Relaxed structures: W2Ni

In W2Ni, a fraction x of the W atoms was replaced by Ta. Every composition used one cell of 6 atoms with 4 of these sites, and the atoms and the lattice relaxed.

W2Ni (I4/mcm), relaxed in optB86b-vdW (VASP):
{"group": "I4/mcm", "cell": {"a": 5.962, "c": 4.729}, "sites": [["Ni", "4a", 0, 0, 0.25], ["W", "8h", 0.1568, 0.3432, 0.5]]}

W2Ni (I4/mcm), relaxed in MS-PBEl (VASP):
{"group": "I4/mcm", "cell": {"a": 5.96, "c": 4.699}, "sites": [["Ni", "4a", 0, 0, 0.25], ["W", "8h", 0.1586, 0.3414, 0.5]]}

W2Ni (I4/mcm), relaxed in HISS (our DFT code):
{"group": "I4/mcm", "cell": {"a": 5.934, "c": 4.7}, "sites": [["Ni", "4a", 0, 0, 0.25], ["W", "8h", 0.1549, 0.3451, 0.5]]}

TaW3Ni2 (Fmm2), relaxed in PBEsol (our DFT code):
{"group": "Fmm2", "cell": {"a": 4.712, "b": 8.462, "c": 8.535}, "sites": [["Ni", "8b", 0.25, 0.25, 0.2497], ["Ta", "4a", 0, 0, 0.3408], ["W", "4a", 0, 0, 0.6593], ["W", "8c", 0, 0.1587, 0.0003]]}

TaW3Ni2 (Fmm2), relaxed in HSE06 (our DFT code):
{"group": "Fmm2", "cell": {"a": 4.711, "b": 8.451, "c": 8.595}, "sites": [["Ni", "8b", 0.25, 0.25, 0.2505], ["Ta", "4a", 0, 0, 0.3382], ["W", "4a", 0, 0, 0.657], ["W", "8c", 0, 0.1594, 0.0019]]}

TaWNi (Ima2), relaxed in PBEsol (our DFT code):
{"group": "Ima2", "cell": {"a": 4.732, "b": 6.068, "c": 6.064}, "sites": [["Ni", "4a", 0, 0, 0.2505], ["Ta", "4b", 0.25, 0.66, 0.4086], ["W", "4b", 0.25, 0.1581, 0.5908]]}

TaWNi (Ima2), relaxed in optB86b-vdW (VASP):
{"group": "Ima2", "cell": {"a": 4.751, "b": 6.095, "c": 6.091}, "sites": [["Ni", "4a", 0, 0, 0.2504], ["Ta", "4b", 0.25, 0.6601, 0.4085], ["W", "4b", 0.25, 0.1575, 0.5911]]}

TaWNi (Ima2), relaxed in MS-PBEl (VASP):
{"group": "Ima2", "cell": {"a": 4.733, "b": 6.078, "c": 6.074}, "sites": [["Ni", "4a", 0, 0, 0.2504], ["Ta", "4b", 0.25, 0.6606, 0.4089], ["W", "4b", 0.25, 0.1579, 0.5907]]}

TaWNi (Ima2), relaxed in HSE06 (our DFT code):
{"group": "Ima2", "cell": {"a": 4.744, "b": 6.087, "c": 6.085}, "sites": [["Ni", "4a", 0, 0, 0.2492], ["Ta", "4b", 0.25, 0.663, 0.4092], ["W", "4b", 0.25, 0.1537, 0.5916]]}

TaWNi (Ima2), relaxed in HISS (our DFT code):
{"group": "Ima2", "cell": {"a": 4.74, "b": 6.061, "c": 6.07}, "sites": [["Ni", "4a", 0, 0, 0.2489], ["Ta", "4b", 0.25, 0.6636, 0.4096], ["W", "4b", 0.25, 0.1526, 0.5914]]}

Ta3WNi2 (Fmm2), relaxed in PBEsol (our DFT code):
{"group": "Fmm2", "cell": {"a": 4.769, "b": 8.667, "c": 8.624}, "sites": [["Ni", "8b", 0.25, 0.25, 0.2497], ["Ta", "4a", 0, 0, 0.8411], ["Ta", "8c", 0, 0.1589, 0.5009], ["W", "4a", 0, 0, 0.1576]]}

Ta3WNi2 (Fmm2), relaxed in HSE06 (our DFT code):
{"group": "Fmm2", "cell": {"a": 4.789, "b": 8.729, "c": 8.633}, "sites": [["Ni", "8b", 0.25, 0.25, 0.2498], ["Ta", "4a", 0, 0, 0.8405], ["Ta", "8c", 0, 0.1593, 0.5017], ["W", "4a", 0, 0, 0.1564]]}
